Computed properties of Ga2Al2Se3S3 (P1)

Ga2Al2Se3S3 was modelled from GaAlSe3 (Cc; itself made from Ga2S3 by substitution) by making a 1 + 1 superlattice of Se and S (001) planes (on the ordered crystal's own axes).

PBE: plane-wave DFT (GPAW), gave the structure
r2SCAN0: hybrid DFT (VASP), at the PBE geometry
PET-OMat-S: machine-learned potential, relaxed for itself

Computing times, on virtual CPUs of a shared server
Method | k-points | One run
PBE (GPAW) | 5×5×4 | 1.9 min on 2 CPUs
r2SCAN+rVV10 (VASP) | 5×5×4 | not given
r2SCAN0 (VASP) | 3×3×2 | not given
PET-OMat-S | n/a | under 1 s on 1 CPU
One run is the wall time to compute the 10-atom cell from scratch, at fixed geometry with those k-points, plus any analysis of its bands, orbitals and charges, which differs between methods.

The formation energy's elemental references include the S8 molecule.

Triclinic, P1 (No. 1), with a = 6.706 Å, b = 6.725 Å, c = 7.290 Å, α = 116.7°, β = 90.1°, γ = 119.5°
Al (0.452, 0.086, 0.625), (0.640, 0.088, 0.134)
Ga (0.140, 0.405, 0.617), (0.266, 0.409, 0.122)
S (0.413, 0.680, 0.501), (0.755, 0.318, 0.505), (0.114, 0.018, 0.491)
Se (0.235, 0.691, 0.009), (0.603, 0.364, 0.019), (0.904, 0.986, 0.975)

At 0 K, PET-OMat-S finds no imaginary vibration in a supercell of 80 atoms.

Property | Method and value
Band gap (eV) | PBE gives 1.64, r2SCAN0 gives 3.63
Formation energy (eV/atom) | PBE gives −0.784, PET-OMat-S gives −0.781
Volume per atom (Å³) | PBE gives 24.50, PET-OMat-S gives 24.48
Bulk modulus (GPa) | PET-OMat-S gives 29
Harmonic-mean electron mass (m_e) | PBE gives 0.241
Harmonic-mean hole mass (m_e) | PBE gives 0.78

In PBE the gap is direct; the valence edge is mainly Se p and S p.